Relaxed structures: LiMnSb

In LiMnSb, every Sb atom was replaced by As or Bi. Each began in the structure of LiMnSb, and the atoms and the lattice relaxed within its symmetry.

LiMnSb (P4/nmm), spin-polarized, not the ground state, relaxed in PBEsol (VASP):
{"group": "P4/nmm", "origin": 2, "cell": {"a": 4.371, "c": 6.536}, "sites": [["Li", "2a", 0.25, 0.75, 0], ["Mn", "2b", 0.25, 0.75, 0.5], ["Sb", "2c", 0.25, 0.25, 0.734]]}

LiMnSb (P4/nmm), spin-polarized, not the ground state, relaxed in r2SCAN (our DFT code) (doubtful):
{"group": "P4/nmm", "origin": 2, "cell": {"a": 4.614, "c": 6.612}, "sites": [["Li", "2a", 0.25, 0.75, 0], ["Mn", "2b", 0.25, 0.75, 0.5], ["Sb", "2c", 0.25, 0.25, 0.7455]]}

LiMnAs (P4/nmm), spin-polarized, not the ground state, relaxed in PBEsol (VASP):
{"group": "P4/nmm", "origin": 2, "cell": {"a": 3.827, "c": 6.134}, "sites": [["As", "2c", 0.25, 0.25, 0.7283], ["Li", "2a", 0.25, 0.75, 0], ["Mn", "2b", 0.25, 0.75, 0.5]]}

LiMnAs (P4/nmm), spin-polarized, not the ground state, relaxed in r2SCAN (our DFT code) (doubtful):
{"group": "P4/nmm", "origin": 2, "cell": {"a": 4.332, "c": 6.144}, "sites": [["As", "2c", 0.25, 0.25, 0.7442], ["Li", "2a", 0.25, 0.75, 0], ["Mn", "2b", 0.25, 0.75, 0.5]]}

LiMnBi (P4/nmm), spin-polarized, not the ground state, relaxed in r2SCAN (our DFT code):
{"group": "P4/nmm", "origin": 2, "cell": {"a": 4.717, "c": 6.769}, "sites": [["Bi", "2c", 0.25, 0.25, 0.7491], ["Li", "2a", 0.25, 0.75, 0], ["Mn", "2b", 0.25, 0.75, 0.5]]}

LiMnBi (P4/nmm), held on the lattice of LiMnSb, spin-polarized, relaxed in PBEsol (VASP) (doubtful):
{"group": "P4/nmm", "origin": 2, "cell": {"a": 4.371, "c": 6.537}, "sites": [["Bi", "2c", 0.25, 0.25, 0.7469], ["Li", "2a", 0.25, 0.75, 0], ["Mn", "2b", 0.25, 0.75, 0.5]]}

LiMnBi (P4/nmm), held on the lattice of LiMnSb, spin-polarized, relaxed in r2SCAN (our DFT code) (doubtful):
{"group": "P4/nmm", "origin": 2, "cell": {"a": 4.614, "c": 6.611}, "sites": [["Bi", "2c", 0.25, 0.25, 0.7546], ["Li", "2a", 0.25, 0.75, 0], ["Mn", "2b", 0.25, 0.75, 0.5]]}
